Relaxed structures from a DFT study of In on Al's site in AlN (P63mc)

They can include metastable forms and reference structures, such as a clean host or a free molecule. Learned potentials proposed many of the starting structures, and made any amorphous part.

A periodic cell (Al31InN32, charge -1, net moment 1 μB), relaxed in HSE06:
64
Lattice="7.7677 2.6908 -4.9791 -1.5535 8.0724 -4.9791 7.7677 2.6908 4.9791" pbc="T T T"
N 4.646 9.882 -8.045
N 7.773 9.872 -8.04
Al 6.205 8.987 -7.461
Al 3.099 8.977 -7.45
N 7.751 6.49 -5.683
N 4.649 6.285 -5.56
N 3.129 8.966 -5.556
N 6.197 9.004 -5.567
N 9.34 8.982 -5.554
N 10.871 11.637 -5.555
Al 0.013 7.171 -4.975
Al 3.099 7.18 -4.969
Al 6.2 7.206 -4.982
Al 9.304 7.193 -4.976
Al 7.772 9.844 -4.963
Al 4.652 9.862 -4.958
Al 10.87 9.869 -4.963
Al 12.404 12.564 -4.976
In 7.752 4.48 -4.892
N 1.57 4.501 -3.078
N 4.653 4.486 -3.07
N 10.873 4.479 -3.064
N 3.1 7.179 -3.072
N 6.209 7.18 -3.07
N 9.3 7.18 -3.067
N 12.379 7.205 -3.091
N 4.654 9.842 -3.083
N 7.758 9.838 -3.084
N 10.854 9.878 -3.064
N 13.933 9.893 -3.086
N 7.765 4.492 -2.572
Al 3.098 3.593 -2.48
Al 1.555 6.277 -2.469
Al 4.657 6.28 -2.492
Al 10.855 6.279 -2.481
Al 3.109 8.969 -2.47
Al 6.205 8.974 -2.481
Al 9.31 8.972 -2.469
Al 12.407 8.981 -2.479
Al 6.18 3.582 -2.403
Al 9.346 3.575 -2.395
Al 7.756 6.318 -2.398
N 1.737 0.794 -0.709
N 13.772 6.181 -0.717
N 3.083 3.586 -0.582
N 4.649 6.285 -0.594
N 10.83 6.277 -0.587
N 6.203 8.991 -0.583
N 9.332 8.953 -0.575
N 6.144 3.572 -0.508
N 9.369 3.559 -0.502
N 7.744 6.35 -0.505
Al 7.757 4.492 -0.091
Al 3.123 1.784 0.002
Al 4.618 4.499 0.012
Al 10.895 4.492 0.014
Al 6.178 7.207 0.016
Al 9.317 7.186 0.025
Al 12.39 7.171 -0.003
N 7.753 4.492 1.878
N 10.895 4.508 1.893
Al 6.173 3.584 2.42
Al 9.335 3.581 2.423
Al 7.75 6.312 2.427

A periodic cell (Al31InN32, charge -2), relaxed in HSE06:
64
Lattice="7.7677 2.6908 -4.9791 -1.5535 8.0724 -4.9791 7.7677 2.6908 4.9791" pbc="T T T"
N 4.649 9.89 -8.048
N 7.776 9.873 -8.044
Al 6.206 8.99 -7.459
Al 3.102 8.981 -7.446
N 7.746 6.54 -5.774
N 4.646 6.287 -5.561
N 3.116 8.957 -5.555
N 6.193 9.005 -5.566
N 9.353 8.965 -5.552
N 10.895 11.636 -5.552
Al 0.011 7.195 -4.988
Al 3.099 7.18 -4.968
Al 6.216 7.19 -4.994
Al 9.28 7.168 -4.987
Al 7.785 9.823 -4.954
Al 4.639 9.85 -4.955
Al 10.87 9.87 -4.966
Al 12.415 12.595 -4.986
In 7.73 4.514 -4.869
N 1.591 4.509 -3.094
N 4.661 4.485 -3.071
N 10.872 4.473 -3.065
N 3.101 7.178 -3.07
N 6.213 7.175 -3.072
N 9.295 7.173 -3.069
N 12.358 7.218 -3.098
N 4.656 9.823 -3.089
N 7.756 9.817 -3.081
N 10.85 9.88 -3.067
N 13.908 9.906 -3.101
Al 3.103 3.596 -2.479
Al 1.554 6.272 -2.465
Al 4.662 6.277 -2.499
Al 10.852 6.274 -2.48
Al 3.111 8.97 -2.465
Al 6.205 8.967 -2.478
Al 9.308 8.966 -2.468
Al 12.403 8.984 -2.48
Al 6.206 3.595 -2.392
Al 9.345 3.573 -2.362
Al 7.756 6.275 -2.4
N 7.782 4.471 -2.125
N 1.726 0.796 -0.759
N 13.753 6.171 -0.788
N 3.064 3.58 -0.585
N 4.646 6.286 -0.603
N 10.836 6.278 -0.588
N 6.2 9.01 -0.584
N 9.337 8.967 -0.577
N 6.075 3.537 -0.47
N 9.451 3.512 -0.453
N 7.742 6.421 -0.475
Al 7.764 4.486 -0.192
Al 3.094 1.775 -0.009
Al 4.593 4.496 0.012
Al 10.921 4.491 0.024
Al 6.171 7.226 0.009
Al 9.325 7.2 0.02
Al 12.418 7.166 -0.014
N 7.751 4.495 1.831
N 10.911 4.519 1.898
Al 6.173 3.587 2.368
Al 9.327 3.584 2.381
Al 7.748 6.317 2.363

A periodic cell (Al31InN32, charge -4, net moment 2 μB), relaxed in HSE06:
64
Lattice="7.7677 2.6908 -4.9791 -1.5535 8.0724 -4.9791 7.7677 2.6908 4.9791" pbc="T T T"
N 4.639 9.848 -8.017
N 7.802 9.823 -8.014
Al 6.215 8.96 -7.453
Al 3.076 8.977 -7.434
N 7.749 6.621 -5.857
N 4.625 6.299 -5.582
N 6.191 8.98 -5.572
N 9.39 8.929 -5.547
N 3.101 8.967 -5.546
N 10.944 11.62 -5.546
Al 4.715 4.491 -4.992
Al 6.236 7.124 -4.992
Al 9.273 7.085 -4.967
Al 3.079 7.192 -4.972
Al -0.041 7.253 -4.97
Al 4.64 9.836 -4.989
Al 7.804 9.792 -5.009
Al 10.882 9.862 -4.965
Al 12.484 12.647 -4.967
In 7.781 4.472 -4.734
N 1.606 4.49 -3.13
N 4.648 4.483 -3.066
N 3.111 7.174 -3.07
N 6.209 7.187 -3.067
N 12.365 7.233 -3.142
N 4.684 9.817 -3.132
N 7.76 9.801 -3.144
N 10.846 9.882 -3.067
N 13.902 9.892 -3.14
N 10.93 4.478 -3.035
N 9.326 7.203 -3.039
Al 3.104 3.581 -2.503
Al 1.574 6.232 -2.455
Al 4.67 6.273 -2.507
Al 10.884 6.283 -2.473
Al 3.159 8.977 -2.454
Al 6.219 8.975 -2.503
Al 9.299 8.991 -2.454
Al 12.401 8.985 -2.495
Al 6.227 3.587 -2.446
Al 9.341 3.577 -2.442
Al 7.774 6.269 -2.445
N 7.786 4.475 -2.123
N 1.842 0.732 -0.895
N 13.666 6.12 -0.884
N 3.089 3.578 -0.617
N 4.657 6.281 -0.617
N 10.851 6.294 -0.592
N 6.213 8.989 -0.617
N 9.319 8.977 -0.567
N 6.084 3.527 -0.495
N 9.476 3.499 -0.489
N 7.754 6.422 -0.495
Al 7.776 4.48 -0.23
Al 3.023 1.79 0.009
Al 4.604 4.488 -0.025
Al 10.958 4.491 -0.03
Al 6.182 7.223 -0.023
Al 9.335 7.209 -0.009
N 7.762 4.488 1.77
N 10.927 4.525 1.835
Al 6.18 3.583 2.327
Al 9.345 3.575 2.31
Al 7.755 6.309 2.329

A periodic cell (Al31InN32, charge -3, net moment 1 μB), relaxed in HSE06:
64
Lattice="7.7677 2.6908 -4.9791 -1.5535 8.0724 -4.9791 7.7677 2.6908 4.9791" pbc="T T T"
N 4.646 9.894 -8.052
N 7.776 9.866 -8.049
Al 6.204 8.987 -7.462
Al 3.082 8.991 -7.443
N 7.763 6.542 -5.775
N 4.635 6.295 -5.574
N 3.106 8.962 -5.555
N 6.191 8.982 -5.578
N 9.362 8.953 -5.56
N 10.902 11.615 -5.556
Al 4.732 4.49 -4.963
Al 6.223 7.14 -4.974
Al 3.095 7.185 -4.978
Al 9.289 7.152 -4.975
Al 4.638 9.835 -4.97
Al 7.783 9.816 -4.995
Al 10.869 9.86 -4.964
Al 12.418 12.58 -4.993
In 7.739 4.528 -4.801
N 1.585 4.506 -3.092
N 3.1 7.182 -3.075
N 9.3 7.177 -3.054
N 12.368 7.224 -3.106
N 4.671 9.815 -3.109
N 7.755 9.8 -3.128
N 10.846 9.886 -3.068
N 13.909 9.901 -3.098
N 4.625 4.491 -3.038
N 10.907 4.485 -3.043
N 6.205 7.186 -3.048
Al 3.089 3.587 -2.478
Al 1.555 6.27 -2.47
Al 4.654 6.279 -2.489
Al 10.873 6.281 -2.466
Al 3.128 8.976 -2.466
Al 6.21 8.976 -2.487
Al 9.301 8.98 -2.464
Al 12.398 8.986 -2.48
Al 6.186 3.614 -2.401
Al 9.306 3.618 -2.45
Al 7.75 6.305 -2.37
N 7.744 4.507 -2.108
N 1.796 0.722 -0.848
N 13.753 6.122 -0.818
N 3.064 3.572 -0.586
N 4.651 6.281 -0.593
N 10.864 6.291 -0.58
N 6.204 9 -0.589
N 9.342 8.954 -0.576
N 6.076 3.526 -0.469
N 9.444 3.514 -0.49
N 7.754 6.431 -0.456
Al 7.762 4.485 -0.199
Al 3.037 1.769 0.008
Al 4.593 4.482 0.006
Al 10.926 4.492 -0.012
Al 6.176 7.225 0.015
Al 9.348 7.198 0.025
Al 7.778 9.883 -0.018
N 7.757 4.49 1.812
N 10.909 4.526 1.858
Al 9.338 3.567 2.343
Al 6.182 3.576 2.357
Al 7.751 6.307 2.366

A periodic cell (Al31InN32), relaxed in DD-RSH-CAM:
64
Lattice="7.7677 2.6908 -4.9791 -1.5535 8.0724 -4.9791 7.7677 2.6908 4.9791" pbc="T T T"
N 4.649 9.883 -8.049
N 7.762 9.876 -8.046
Al 3.105 8.973 -7.457
Al 6.202 8.987 -7.459
N 4.661 6.278 -5.554
N 7.755 6.48 -5.626
N 3.134 8.967 -5.562
N 6.2 9.007 -5.564
N 9.327 8.998 -5.562
N 10.852 11.64 -5.562
In 7.756 4.491 -4.974
Al 3.106 7.176 -4.974
Al 6.188 7.227 -4.969
Al 9.324 7.222 -4.971
Al 4.657 9.875 -4.96
Al 7.764 9.866 -4.965
Al 10.868 9.87 -4.965
Al 12.389 12.531 -4.971
N 1.555 4.501 -3.075
N 4.649 4.488 -3.064
N 10.863 4.484 -3.067
N 3.099 7.179 -3.078
N 6.205 7.184 -3.064
N 9.301 7.176 -3.07
N 12.394 7.189 -3.077
N 4.646 9.856 -3.075
N 7.761 9.851 -3.077
N 10.865 9.871 -3.065
N 13.952 9.889 -3.077
N 7.758 4.491 -2.857
Al 3.093 3.591 -2.477
Al 1.552 6.288 -2.478
Al 4.651 6.284 -2.484
Al 10.853 6.28 -2.481
Al 3.097 8.965 -2.478
Al 6.204 8.98 -2.476
Al 9.317 8.969 -2.478
Al 12.418 8.975 -2.476
Al 6.183 3.585 -2.427
Al 9.332 3.581 -2.422
Al 7.753 6.307 -2.426
N 1.717 0.802 -0.646
N 3.091 3.588 -0.577
N 13.801 6.188 -0.647
N 4.65 6.284 -0.585
N 10.834 6.272 -0.585
N 9.336 8.947 -0.583
N 6.205 8.983 -0.576
N 6.186 3.594 -0.537
N 9.319 3.588 -0.535
N 7.747 6.299 -0.537
Al 3.148 1.788 0.008
Al 4.635 4.498 0.016
Al 7.753 4.493 0.018
Al 10.873 4.488 0.014
Al 6.189 7.191 0.016
Al 9.311 7.174 0.019
Al 12.37 7.171 0.01
Al 7.793 9.833 0.009
N 7.756 4.491 1.939
N 10.884 4.497 1.901
Al 6.173 3.58 2.464
Al 9.342 3.575 2.463
Al 7.753 6.319 2.465

A periodic cell (Al31InN32, charge -1, net moment 1 μB), relaxed in DD-RSH-CAM:
64
Lattice="7.7677 2.6908 -4.9791 -1.5535 8.0724 -4.9791 7.7677 2.6908 4.9791" pbc="T T T"
N 4.645 9.882 -8.045
N 7.773 9.872 -8.039
Al 6.204 8.987 -7.461
Al 3.099 8.977 -7.449
N 7.751 6.492 -5.682
N 4.65 6.285 -5.561
N 3.13 8.965 -5.556
N 6.197 9.006 -5.567
N 9.339 8.984 -5.554
N 10.87 11.637 -5.555
Al 0.015 7.17 -4.975
Al 3.1 7.179 -4.97
Al 6.201 7.208 -4.982
Al 9.305 7.195 -4.976
Al 7.772 9.846 -4.962
Al 4.652 9.863 -4.957
Al 10.87 9.87 -4.964
Al 12.402 12.563 -4.976
In 7.753 4.48 -4.901
N 1.569 4.501 -3.078
N 4.653 4.486 -3.069
N 10.873 4.479 -3.063
N 3.101 7.179 -3.072
N 6.209 7.181 -3.069
N 9.3 7.181 -3.067
N 12.379 7.204 -3.091
N 4.654 9.842 -3.083
N 7.758 9.838 -3.084
N 10.854 9.877 -3.064
N 13.933 9.893 -3.087
N 7.765 4.493 -2.579
Al 3.098 3.592 -2.48
Al 1.555 6.277 -2.469
Al 4.657 6.28 -2.491
Al 10.854 6.279 -2.48
Al 3.109 8.969 -2.47
Al 6.205 8.975 -2.481
Al 9.31 8.973 -2.469
Al 12.407 8.981 -2.48
Al 6.181 3.582 -2.403
Al 9.344 3.576 -2.395
Al 7.755 6.317 -2.397
N 1.738 0.793 -0.708
N 13.771 6.179 -0.715
N 3.083 3.586 -0.582
N 4.649 6.285 -0.593
N 10.829 6.277 -0.587
N 6.203 8.991 -0.583
N 9.334 8.952 -0.575
N 6.145 3.572 -0.51
N 9.367 3.56 -0.503
N 7.744 6.349 -0.506
Al 7.757 4.493 -0.089
Al 3.125 1.783 0.001
Al 4.619 4.498 0.013
Al 10.893 4.492 0.015
Al 6.18 7.207 0.016
Al 9.316 7.186 0.026
Al 12.389 7.17 -0.004
N 7.753 4.492 1.882
N 10.895 4.508 1.893
Al 6.171 3.583 2.423
Al 9.336 3.58 2.426
Al 7.75 6.315 2.429

A periodic cell (Al31InN32, charge -2), relaxed in DD-RSH-CAM:
64
Lattice="7.7677 2.6908 -4.9791 -1.5535 8.0724 -4.9791 7.7677 2.6908 4.9791" pbc="T T T"
N 4.649 9.89 -8.047
N 7.776 9.873 -8.043
Al 6.205 8.991 -7.458
Al 3.102 8.981 -7.446
N 7.746 6.545 -5.773
N 4.647 6.286 -5.563
N 3.119 8.956 -5.555
N 6.193 9.007 -5.565
N 9.352 8.967 -5.552
N 10.893 11.635 -5.552
Al 0.013 7.193 -4.988
Al 3.1 7.179 -4.968
Al 6.216 7.193 -4.995
Al 9.281 7.172 -4.988
Al 7.785 9.826 -4.953
Al 4.639 9.851 -4.954
Al 10.87 9.87 -4.966
Al 12.412 12.592 -4.987
In 7.731 4.513 -4.896
N 1.59 4.51 -3.093
N 4.661 4.484 -3.071
N 10.872 4.473 -3.064
N 3.102 7.178 -3.071
N 6.213 7.175 -3.071
N 9.295 7.173 -3.069
N 12.357 7.217 -3.099
N 4.656 9.823 -3.089
N 7.756 9.817 -3.081
N 10.85 9.88 -3.067
N 13.909 9.907 -3.102
Al 3.103 3.596 -2.479
Al 1.555 6.272 -2.465
Al 4.662 6.277 -2.498
Al 10.851 6.274 -2.48
Al 3.111 8.97 -2.465
Al 6.205 8.968 -2.479
Al 9.308 8.967 -2.467
Al 12.403 8.983 -2.482
Al 6.206 3.596 -2.388
Al 9.343 3.574 -2.359
Al 7.756 6.274 -2.396
N 7.781 4.472 -2.123
N 1.731 0.793 -0.759
N 13.749 6.167 -0.787
N 3.063 3.58 -0.585
N 4.647 6.285 -0.602
N 10.834 6.277 -0.587
N 6.2 9.01 -0.584
N 9.339 8.965 -0.577
N 6.074 3.536 -0.47
N 9.45 3.513 -0.454
N 7.742 6.422 -0.474
Al 7.763 4.486 -0.195
Al 3.096 1.774 -0.01
Al 4.594 4.494 0.013
Al 10.919 4.489 0.025
Al 6.173 7.226 0.01
Al 9.324 7.2 0.021
Al 12.416 7.165 -0.015
N 7.751 4.495 1.835
N 10.911 4.518 1.897
Al 6.171 3.585 2.371
Al 9.329 3.583 2.382
Al 7.748 6.319 2.367

A periodic cell (Al31InN32, charge -4, net moment 2 μB), relaxed in DD-RSH-CAM:
64
Lattice="7.7677 2.6908 -4.9791 -1.5535 8.0724 -4.9791 7.7677 2.6908 4.9791" pbc="T T T"
N 4.638 9.848 -8.017
N 7.803 9.823 -8.014
Al 6.214 8.962 -7.453
Al 3.078 8.977 -7.434
N 7.75 6.625 -5.856
N 4.626 6.298 -5.585
N 6.191 8.983 -5.572
N 9.389 8.932 -5.548
N 3.103 8.966 -5.547
N 10.941 11.62 -5.547
Al 4.713 4.49 -4.994
Al 6.236 7.126 -4.994
Al 9.274 7.089 -4.97
Al 3.081 7.191 -4.974
Al -0.039 7.25 -4.972
Al 4.64 9.837 -4.987
Al 7.804 9.795 -5.006
Al 10.882 9.862 -4.967
Al 12.481 12.644 -4.969
In 7.781 4.472 -4.749
N 1.606 4.49 -3.13
N 4.648 4.483 -3.066
N 3.112 7.173 -3.072
N 6.209 7.187 -3.067
N 12.364 7.232 -3.142
N 4.684 9.817 -3.131
N 7.761 9.802 -3.143
N 10.846 9.883 -3.069
N 13.902 9.894 -3.14
N 10.93 4.477 -3.035
N 9.325 7.203 -3.039
Al 3.105 3.582 -2.504
Al 1.574 6.233 -2.455
Al 4.671 6.272 -2.507
Al 10.882 6.282 -2.473
Al 3.158 8.976 -2.454
Al 6.219 8.974 -2.504
Al 9.3 8.99 -2.455
Al 12.4 8.986 -2.498
Al 6.228 3.587 -2.443
Al 9.339 3.578 -2.437
Al 7.775 6.268 -2.441
N 7.785 4.475 -2.121
N 1.844 0.73 -0.892
N 13.664 6.118 -0.882
N 3.09 3.58 -0.618
N 4.658 6.28 -0.616
N 10.849 6.292 -0.592
N 6.213 8.987 -0.619
N 9.322 8.975 -0.568
N 6.084 3.526 -0.494
N 9.474 3.499 -0.488
N 7.755 6.423 -0.494
Al 7.775 4.481 -0.232
Al 3.026 1.789 0.007
Al 4.605 4.487 -0.024
Al 10.955 4.489 -0.028
Al 6.184 7.223 -0.022
Al 9.335 7.209 -0.007
N 7.762 4.488 1.775
N 10.927 4.524 1.836
Al 6.177 3.581 2.33
Al 9.347 3.573 2.315
Al 7.756 6.312 2.333

A periodic cell (Al31InN32, charge -3, net moment 1 μB), relaxed in DD-RSH-CAM:
64
Lattice="7.7677 2.6908 -4.9791 -1.5535 8.0724 -4.9791 7.7677 2.6908 4.9791" pbc="T T T"
N 4.645 9.894 -8.049
N 7.776 9.862 -8.046
Al 6.202 8.988 -7.457
Al 3.083 8.988 -7.443
N 7.762 6.547 -5.774
N 4.631 6.295 -5.574
N 3.106 8.963 -5.555
N 6.191 8.981 -5.573
N 9.361 8.954 -5.56
N 10.902 11.615 -5.555
Al 4.733 4.491 -4.962
Al 6.221 7.137 -4.975
Al 0.013 7.197 -4.995
Al 3.092 7.186 -4.977
Al 9.289 7.152 -4.978
Al 4.637 9.835 -4.969
Al 7.783 9.819 -4.994
Al 10.868 9.861 -4.965
Al 12.416 12.58 -4.992
In 7.738 4.53 -4.818
N 1.583 4.505 -3.095
N 3.105 7.177 -3.075
N 9.3 7.178 -3.055
N 12.367 7.223 -3.104
N 4.671 9.815 -3.109
N 7.754 9.802 -3.127
N 10.847 9.884 -3.069
N 13.911 9.903 -3.098
N 4.621 4.486 -3.035
N 10.914 4.485 -3.04
N 6.206 7.19 -3.047
Al 3.085 3.586 -2.477
Al 9.307 3.619 -2.452
Al 1.557 6.269 -2.471
Al 4.66 6.275 -2.487
Al 10.87 6.281 -2.464
Al 3.131 8.971 -2.465
Al 6.21 8.978 -2.485
Al 9.301 8.979 -2.466
Al 12.399 8.986 -2.481
Al 6.19 3.617 -2.4
Al 7.749 6.301 -2.37
N 7.748 4.505 -2.112
N 1.796 0.724 -0.849
N 13.749 6.121 -0.818
N 3.066 3.572 -0.585
N 4.651 6.282 -0.591
N 10.866 6.291 -0.578
N 6.205 9.001 -0.586
N 9.341 8.955 -0.578
N 6.071 3.523 -0.47
N 9.447 3.514 -0.492
N 7.754 6.436 -0.457
Al 7.76 4.485 -0.213
Al 3.036 1.767 0.01
Al 4.594 4.482 0.009
Al 10.924 4.491 -0.01
Al 6.177 7.226 0.016
Al 9.348 7.199 0.023
N 7.755 4.49 1.805
N 10.91 4.523 1.86
Al 9.337 3.569 2.344
Al 6.181 3.575 2.36
Al 7.751 6.307 2.37
